Relaxed structures: BaMg2AuZn

One point defect at a time was put into BaMg2AuZn: Mg vacancy; Ba-on-Mg antisite; Ba vacancy. The perfect cell has 25 atoms. Its lattice was held, and the atoms relaxed.

A neutral Mg vacancy in BaMg2AuZn (I4mm), 25-atom cell, relaxed in r2SCAN:
24
Lattice="-2.2789 6.8367 -6.1425 -6.8367 -2.2789 -6.1425 -6.8367 -2.2789 6.1425" pbc="T T T"
Mg -9.125 2.29 -9.276
Mg -6.836 4.569 -9.249
Zn -9.124 4.521 -7.514
Zn -9.135 0.153 -7.448
Ba -6.837 2.279 -6.137
Ba -11.415 2.369 -6.055
Au -4.715 0 -4.788
Au -8.958 4.558 -4.788
Au -13.673 0 -4.744
Au -9.114 0.011 -4.746
Au -4.56 4.547 -4.746
Mg -9.116 -2.279 -3.111
Mg -11.385 -0.011 -3.133
Mg -6.874 -0.013 -3.059
Mg -9.106 2.293 -3.085
Mg -4.567 2.265 -3.085
Mg -6.799 4.57 -3.059
Zn -11.386 -2.242 -1.372
Zn -11.375 2.126 -1.306
Zn -6.837 2.279 -1.317
Ba -4.527 0.001 -0.042
Ba -9.095 -0.09 0.087
Mg -6.837 -0.012 3.036
Ba -6.867 -2.28 6.101

A neutral Mg vacancy in BaMg2AuZn (I4mm), 25-atom cell, relaxed in PBEsol:
24
Lattice="-2.2472 6.7417 -6.1182 -6.7417 -2.2472 -6.1182 -6.7417 -2.2472 6.1182" pbc="T T T"
Mg -8.988 2.261 -9.229
Mg -6.707 4.543 -9.212
Zn -8.987 4.476 -7.471
Zn -9.004 0.125 -7.396
Ba -6.742 2.247 -6.116
Ba -11.251 2.327 -6.047
Au -4.634 0.002 -4.804
Au -8.85 4.492 -4.804
Au -13.483 0 -4.738
Au -8.994 0.018 -4.74
Au -4.489 4.476 -4.74
Mg -8.989 -2.247 -3.098
Mg -11.237 -0.014 -3.11
Mg -6.779 0.007 -3.055
Mg -4.469 2.2 -3.077
Mg -9.015 2.295 -3.077
Mg -6.704 4.488 -3.055
Zn -11.238 -2.229 -1.353
Zn -11.221 2.122 -1.278
Zn -6.742 2.247 -1.292
Ba -4.475 0.004 -0.015
Ba -0.02 -0.004 -0.015
Ba -8.974 -0.08 0.071
Mg -6.777 -0.049 3.025

A neutral Ba-on-Mg antisite in BaMg2AuZn (I4mm), 25-atom cell, relaxed in r2SCAN:
25
Lattice="-2.2789 6.8367 -6.1425 -6.8367 -2.2789 -6.1425 -6.8367 -2.2789 6.1425" pbc="T T T"
Mg -9.163 2.202 -9.286
Mg -6.979 4.407 -9.213
Zn -9.19 4.454 -7.511
Zn -9.121 0.229 -7.353
Ba -11.463 2.255 -6.177
Ba -15.904 2.262 -6.102
Ba -6.837 2.279 -6.145
Au -4.744 0.011 -4.861
Au -8.929 4.547 -4.861
Au -13.673 0 -4.775
Au -9.068 -0.03 -4.735
Au -4.606 4.587 -4.735
Mg -9.116 -2.279 -3.106
Mg -11.347 0.077 -3.144
Mg -8.952 2.156 -3.121
Mg -4.721 2.402 -3.121
Mg -6.804 -0.059 -3.044
Mg -6.869 4.617 -3.044
Zn -11.32 -2.175 -1.369
Zn -6.837 2.279 -1.343
Zn -11.389 2.05 -1.211
Ba -9.047 0.024 -0.034
Ba -4.606 0.017 0.041
Ba -9.116 -2.279 3.102
Mg -6.695 0.15 3.072

A neutral Ba-on-Mg antisite in BaMg2AuZn (I4mm), 25-atom cell, relaxed in PBEsol:
25
Lattice="-2.2472 6.7417 -6.1182 -6.7417 -2.2472 -6.1182 -6.7417 -2.2472 6.1182" pbc="T T T"
Mg -9.033 2.182 -9.254
Mg -6.869 4.366 -9.18
Zn -9.061 4.401 -7.459
Zn -9 0.221 -7.331
Ba -15.69 2.235 -6.08
Ba -11.296 2.227 -6.144
Ba -6.742 2.247 -6.125
Au -13.483 0 -4.775
Au -4.675 0.004 -4.843
Au -8.808 4.49 -4.843
Au -8.942 -0.028 -4.738
Au -4.542 4.522 -4.738
Mg -8.989 -2.247 -3.089
Mg -11.192 0.066 -3.136
Mg -8.84 2.145 -3.108
Mg -4.643 2.349 -3.108
Mg -6.72 -0.054 -3.028
Mg -6.764 4.548 -3.028
Zn -11.164 -2.154 -1.34
Zn -6.742 2.247 -1.315
Zn -11.225 2.026 -1.212
Ba -8.929 0.021 -0.025
Ba -4.535 0.012 0.039
Ba -8.989 -2.247 3.092
Mg -6.615 0.128 3.056

A neutral Ba vacancy in BaMg2AuZn (I4mm), 25-atom cell, relaxed in r2SCAN:
{"group": "I4", "cell": {"a": 10.191, "c": 12.285}, "sites": [["Au", "2a", 0, 0, 0.3869], ["Au", "8c", 0.1016, 0.6931, 0.8852], ["Ba", "8c", 0.1013, 0.7012, 0.5], ["Mg", "4b", 0, 0.5, 0.2504], ["Mg", "8c", 0.0995, 0.1971, 0.2493], ["Mg", "8c", 0.0998, 0.1962, 0.7593], ["Zn", "2a", 0, 0, 0.6123], ["Zn", "8c", 0.099, 0.7017, 0.1049]]}

A neutral Ba vacancy in BaMg2AuZn (I4mm), 25-atom cell, relaxed in PBEsol:
{"group": "I4", "cell": {"a": 10.05, "c": 12.236}, "sites": [["Au", "2a", 0, 0, 0.3896], ["Au", "8c", 0.1016, 0.693, 0.8871], ["Ba", "8c", 0.1012, 0.7008, 0.4997], ["Mg", "4b", 0, 0.5, 0.2499], ["Mg", "8c", 0.0992, 0.1976, 0.25], ["Mg", "8c", 0.1, 0.197, 0.7589], ["Zn", "2a", 0, 0, 0.6101], ["Zn", "8c", 0.0989, 0.7033, 0.1031]]}
